Relaxed structures: SrPb3S2Se2

In SrPb3S2Se2, one Sr atom in 4 was replaced by K, Ag or Ba. All runs used one cell of 32 atoms, in which the atoms and the lattice relaxed.

K substituting for Sr in SrPb3S2Se2 (R-3m), 1 in 4, relaxed in PBEsol (VASP):
{"group": "R-3m", "cell": {"a": 8.514, "c": 41.868}, "sites": [["K", "3a", 0, 0, 0], ["Pb", "3b", 0, 0, 0.5], ["Pb", "6c", 0, 0, 0.2463], ["Pb", "9d", 0, 0.5, 0.5], ["Pb", "18h", 0.0009, 0.5005, 0.7536], ["S", "6c", 0, 0, 0.1268], ["S", "18h", 0.0043, 0.5022, 0.1277], ["Se", "6c", 0, 0, 0.3768], ["Se", "18h", 0.0109, 0.5055, 0.3788], ["Sr", "9e", 0, 0.5, 0]]}

Ag substituting for Sr in SrPb3S2Se2 (R-3m), 1 in 4, relaxed in PBEsol (VASP):
{"group": "R-3m", "cell": {"a": 8.434, "c": 41.677}, "sites": [["Ag", "3a", 0, 0, 0], ["Pb", "3b", 0, 0, 0.5], ["Pb", "6c", 0, 0, 0.2494], ["Pb", "9d", 0, 0.5, 0.5], ["Pb", "18h", 0.0028, 0.5014, 0.753], ["S", "6c", 0, 0, 0.1269], ["S", "18h", 0.0029, 0.5014, 0.8735], ["Se", "6c", 0, 0, 0.377], ["Se", "18h", 0.0139, 0.507, 0.6244], ["Sr", "9e", 0, 0.5, 0]]}

Ba substituting for Sr in SrPb3S2Se2 (R-3m), 1 in 4, relaxed in PBEsol (VASP):
{"group": "R-3m", "cell": {"a": 8.57, "c": 41.94}, "sites": [["Ba", "3a", 0, 0, 0], ["Pb", "3b", 0, 0, 0.5], ["Pb", "6c", 0, 0, 0.2454], ["Pb", "9d", 0, 0.5, 0.5], ["Pb", "18h", 0.0018, 0.5009, 0.2456], ["S", "6c", 0, 0, 0.1269], ["S", "18h", 0.0022, 0.5011, 0.1273], ["Se", "6c", 0, 0, 0.3769], ["Se", "18h", 0.0092, 0.5046, 0.3782], ["Sr", "9e", 0, 0.5, 0]]}
